Relaxed structures: GeSiCSn

A uniaxial stress strained GeSiCSn along [0001]. Positive strain is tensile. Indices refer to the conventional cell of the ordered crystal (P3m1). The atoms and the rest of the lattice relaxed, so that the only stress is the imposed one.

GeSiCSn (P3m1), relaxed in PBE+D3(BJ) (CP2K):
{"group": "P3m1", "cell": {"a": 3.725, "c": 6.196}, "sites": [["C", "1b", "1/3", "2/3", 0.8486], ["Ge", "1c", "2/3", "1/3", 0.3924], ["Si", "1b", "1/3", "2/3", 0.5421], ["Sn", "1c", "2/3", "1/3", 0.967]]}

GeSiCSn (P3m1), +1.2% uniaxial strain along [0001], relaxed in PBEsol (VASP):
{"group": "P3m1", "cell": {"a": 3.699, "c": 6.248}, "sites": [["C", "1b", "1/3", "2/3", 0.8495], ["Ge", "1c", "2/3", "1/3", 0.391], ["Si", "1b", "1/3", "2/3", 0.5432], ["Sn", "1c", "2/3", "1/3", 0.9663]]}

GeSiCSn (P3m1), +1.2% uniaxial strain along [0001], relaxed in PBE+D3(BJ) (CP2K):
{"group": "P3m1", "cell": {"a": 3.72, "c": 6.27}, "sites": [["C", "1b", "1/3", "2/3", 0.8474], ["Ge", "1c", "2/3", "1/3", 0.3923], ["Si", "1b", "1/3", "2/3", 0.5432], ["Sn", "1c", "2/3", "1/3", 0.9671]]}

GeSiCSn (P3m1), +2.4% uniaxial strain along [0001], relaxed in PBEsol (VASP):
{"group": "P3m1", "cell": {"a": 3.693, "c": 6.322}, "sites": [["C", "1b", "1/3", "2/3", 0.8483], ["Ge", "1c", "2/3", "1/3", 0.391], ["Si", "1b", "1/3", "2/3", 0.5443], ["Sn", "1c", "2/3", "1/3", 0.9664]]}

GeSiCSn (P3m1), +2.4% uniaxial strain along [0001], relaxed in PBE+D3(BJ) (CP2K):
{"group": "P3m1", "cell": {"a": 3.715, "c": 6.344}, "sites": [["C", "1b", "1/3", "2/3", 0.8462], ["Ge", "1c", "2/3", "1/3", 0.3923], ["Si", "1b", "1/3", "2/3", 0.5444], ["Sn", "1c", "2/3", "1/3", 0.9671]]}

GeSiCSn (P3m1), +3.6% uniaxial strain along [0001], relaxed in PBEsol (VASP):
{"group": "P3m1", "cell": {"a": 3.688, "c": 6.396}, "sites": [["C", "1b", "1/3", "2/3", 0.8472], ["Ge", "1c", "2/3", "1/3", 0.391], ["Si", "1b", "1/3", "2/3", 0.5456], ["Sn", "1c", "2/3", "1/3", 0.9662]]}

GeSiCSn (P3m1), +3.6% uniaxial strain along [0001], relaxed in PBE+D3(BJ) (CP2K):
{"group": "P3m1", "cell": {"a": 3.711, "c": 6.419}, "sites": [["C", "1b", "1/3", "2/3", 0.845], ["Ge", "1c", "2/3", "1/3", 0.3924], ["Si", "1b", "1/3", "2/3", 0.5456], ["Sn", "1c", "2/3", "1/3", 0.9669]]}

GeSiCSn (P3m1), +3.6% uniaxial strain along [0001], other dimensions held, relaxed in PBEsol (VASP):
{"group": "P3m1", "cell": {"a": 3.705, "c": 6.396}, "sites": [["C", "1b", "1/3", "2/3", 0.8472], ["Ge", "1c", "2/3", "1/3", 0.3916], ["Si", "1b", "1/3", "2/3", 0.5452], ["Sn", "1c", "2/3", "1/3", 0.9659]]}

GeSiCSn (P3m1), +3.6% uniaxial strain along [0001], other dimensions held, relaxed in PBE+D3(BJ) (CP2K):
{"group": "P3m1", "cell": {"a": 3.725, "c": 6.419}, "sites": [["C", "1b", "1/3", "2/3", 0.845], ["Ge", "1c", "2/3", "1/3", 0.3929], ["Si", "1b", "1/3", "2/3", 0.5453], ["Sn", "1c", "2/3", "1/3", 0.9667]]}
